Crystal record: K4SnGeSe2Te2 (Pm)

K4SnGeSe2Te2 was built from K2PbSeTe (P21/m) by replacing 50% of the Pb by Sn in an ordered pattern, then replacing Pb by Ge.

We optimised the atoms and lattice with plane-wave r2SCAN in our DFT code, keeping the symmetry. We then ran the hybrid HSE06 (our DFT code) on the result. For comparison we relaxed it with PBEsol (our DFT code).

Computing times, on virtual CPUs of a shared AMD EPYC server
Method | k-points | One run
r2SCAN (our DFT code) | 3×6×3 | 2 min on 1 CPU
PBEsol (our DFT code) | 3×6×3 | 66 s on 1 CPU
r2SCAN+rVV10+SOC (our DFT code) | 3×6×3 | 80 s on 4 CPUs
HSE06 (our DFT code) | 2×3×2 | 92 s on 1 CPU
revM06 (VASP) | 2×3×2 | not given
One run is the wall time to compute the 10-atom cell from scratch, at fixed geometry with those k-points, plus any analysis of its bands, orbitals and charges, which differs between methods.

Spin-orbit coupling is left out of the properties listed below, though the crystal holds Te.

The crystal is monoclinic (Pm). Its primitive cell in JSON:
{"lattice_angstrom": [[9.0611, 0.0, 0.0168], [0.0, 4.3949, 0.0], [-2.0581, 0.0, 9.4959]], "species": ["K", "K", "K", "K", "Se", "Se", "Te", "Te", "Sn", "Ge"], "fractional": [[0.1362, 0.75, 0.3893], [0.8598, 0.25, 0.6095], [0.2973, 0.75, 0.8971], [0.7015, 0.25, 0.1003], [0.7795, 0.75, 0.3506], [0.2351, 0.25, 0.6472], [0.6434, 0.75, 0.8006], [0.3471, 0.25, 0.1913], [0.5054, 0.75, 0.3864], [0.4947, 0.25, 0.6278]]}

Property | Method and value
Band gap (eV) | r2SCAN gives 1.14, HSE06 gives 1.37, PBEsol gives 0.92
Formation energy (eV/atom) | r2SCAN gives −0.930, PBEsol gives −0.782
Volume per atom (Å³) | r2SCAN gives 37.83, PBEsol gives 36.62
Mean static permittivity | r2SCAN gives 13.3, PBEsol gives 13.7

In r2SCAN the gap is indirect. revM06 typically makes a semiconductor's gap 1.3 eV too wide. The hybrid revM06 in the program VASP disagrees on the band gap, giving 2.71 eV. mBEEF in the program VASP has no result, as its relaxation didn't settle in 14 steps.

At 0 K, r2SCAN finds no imaginary vibration at the zone centre.